Trigonal GaSb2Se from first principles

GaSb2Se was modelled from InSb2Se (P-1) by replacing In by Ga, then relaxing it anew from a structure of space group R3m.

We optimised the atoms and lattice with plane-wave PBEsol in VASP, keeping the symmetry. We then ran the hybrid HSE06 (VASP) on the result. For comparison we relaxed it with the machine-learned potential SevenNet-l3i5 and r2SCAN (VASP).

Computing times, on virtual CPUs of a shared AMD EPYC server
Method | k-points | One run
PBEsol (VASP) | 10×10×10 | 2 min on 1 CPU
r2SCAN (VASP) | 10×10×10 | 3.4 min on 2 CPUs
HSE06 (VASP) | 10×10×10 | 40 min on 16 CPUs
SevenNet-l3i5 | n/a | under 1 s on 1 CPU
One run is the wall time to compute the 4-atom cell from scratch, at fixed geometry with those k-points, plus any analysis of its bands, orbitals and charges, which differs between methods. HSE06 (VASP) takes its exact exchange from every second k-point along each axis.

The Fermi velocity is from interpolated bands, which at times puts it 10 to 20% too low. HSE06 tends to make a metal's bands too wide and its moments too large, so a GGA is often nearer to measurement. The density of states is a broadened average over interpolated bands, and can be 20% or more from the value at the Fermi level itself.

Property | PBEsol | HSE06 | SevenNet-l3i5 | r2SCAN
Formation energy (eV/atom) | −0.146 | n/a | −0.147 | −0.173
Volume per atom (Å³) | 25.40 | n/a | 27.80 | 27.76
Density of states at E_F (states/eV per atom) | 0.43 | 0.34 | n/a | 0.39
Mean Fermi velocity (10⁵ m/s) | 6.4 | 7.3 | n/a | 5.1

It has no band gap in PBEsol, and the states at the Fermi level are mainly Sb p and Se p. It has none in HSE06 either.

At 0 K, SevenNet-l3i5 finds it unstable against strain. In PBEsol another structure, of space group C2/m, lies 14 meV/atom lower.

{"space_group": "R3m (No. 160, hexagonal axes)", "abc_angstrom": [3.977, 3.977, 22.251], "angles": [90, 90, 120], "sites": [["Se", "3a", 0, 0, 0.7209], ["Ga", "3a", 0, 0, 0.9996], ["Sb", "3a", 0, 0, 0.2402], ["Sb", "3a", 0, 0, 0.4961]]}